Monoclinic Ga4AlN5 from first principles

Ga4AlN5 was built from Ga4AlP5 (Cm; itself made from GaP by substitution) by replacing P by N.

Structure relaxed by PBE in the program VASP. Also run on that structure: the hybrid HSE06@PBE (GPAW). Relaxed separately: the machine-learned potential PET-OMat-S+D3(BJ).

Computing times, on virtual CPUs of a shared server
Method | k-points | One run
PBE (VASP) | 8×8×8 | not given
r2SCAN (VASP) | 8×8×8 | not given
HSE06@PBE (GPAW) | 5×5×5 | 9.8 min on 8 CPUs
PET-OMat-S+D3(BJ) | n/a | under 1 s on 1 CPU
One run is the wall time to compute the 10-atom cell from scratch, at fixed geometry with those k-points, plus any analysis of its bands, orbitals and charges, which differs between methods.

Property | PBE | HSE06@PBE | PET-OMat-S+D3(BJ)
Band gap (eV) | 1.96 | 3.20 | n/a
Formation energy (eV/atom) | −0.646 | n/a | −0.799
Volume per atom (Å³) | 11.54 | n/a | 11.29
Bulk modulus (GPa) | n/a | n/a | 180

In PBE the gap is direct; the valence edge is mainly N p; the conduction edge is mainly N s and Ga s. The tight-binding model GFN1-xTB disagrees on the bulk modulus, giving 98 GPa.

The measured band gap is 3.705 eV at 8 K (Fanget et al., 2002; on samples of about this composition whose sites are disordered), while HSE06@PBE gives 3.20 eV.

At 0 K, PET-OMat-S+D3(BJ) finds no imaginary vibration in a supercell of 80 atoms.

The crystal is monoclinic (Cm). Its primitive cell in JSON:
{"lattice_angstrom": [[-3.1965, 0.0, 0.0], [1.5982, -5.2997, -0.0011], [1.5982, -1.4415, 6.809]], "species": ["Al", "N", "N", "N", "N", "N", "Ga", "Ga", "Ga", "Ga"], "fractional": [[0.8005, 0.4006, 0.2004], [0.606, 0.0602, 0.1517], [0.3942, 0.4477, 0.3407], [0.1987, 0.8467, 0.5508], [0.9992, 0.2498, 0.7485], [0.8018, 0.6455, 0.9581], [0.0016, 0.0017, 0.0015], [0.5981, 0.7979, 0.3983], [0.3986, 0.2006, 0.5965], [0.2014, 0.5993, 0.8034]]}